Relaxed structures: Sb2Te3

In a sheet of Sb2Te3, a fraction x of the Sb atoms was replaced by Bi. Every composition used one cell of 10 atoms with 4 of these sites, and the atoms and the in-plane lattice relaxed.

A sheet of BiSb3Te6, relaxed in PBE (VASP):
10
Lattice="4.3245 0 0 0 10.8257 0 0 0 19.6378" pbc="T T F"
Te 1.081 1.94 6.588
Sb 3.243 0.421 7.911
Te 3.243 5.54 7.893
Sb 1.081 3.854 9.079
Te 1.081 8.957 9.206
Te 3.243 1.863 10.379
Sb 3.243 7.028 10.552
Te 1.081 5.302 11.725
Bi 1.081 10.419 11.748
Te 3.243 8.804 13.108

A sheet of BiSbTe3, relaxed in PBE (VASP):
10
Lattice="4.3531 0 0 0 10.9293 0 0 0 19.81" pbc="T T F"
Te 1.088 1.862 6.656
Te 3.265 5.693 7.944
Sb 3.265 0.365 8.002
Bi 1.088 3.917 9.125
Te 1.088 9.052 9.319
Te 3.265 1.822 10.452
Sb 3.265 7.116 10.649
Te 1.088 5.416 11.84
Bi 1.088 10.507 11.862
Te 3.265 8.896 13.203

A sheet of Bi3SbTe6, relaxed in PBE (VASP):
10
Lattice="4.3835 0 0 0 10.9777 0 0 0 19.9248" pbc="T T F"
Te 1.096 1.93 6.676
Te 3.288 5.674 8.018
Bi 3.288 0.369 8.074
Bi 1.096 3.901 9.19
Te 1.096 9.06 9.348
Te 3.288 1.874 10.598
Sb 3.288 7.119 10.705
Te 1.096 5.46 11.899
Bi 1.096 10.547 11.885
Te 3.288 8.956 13.231
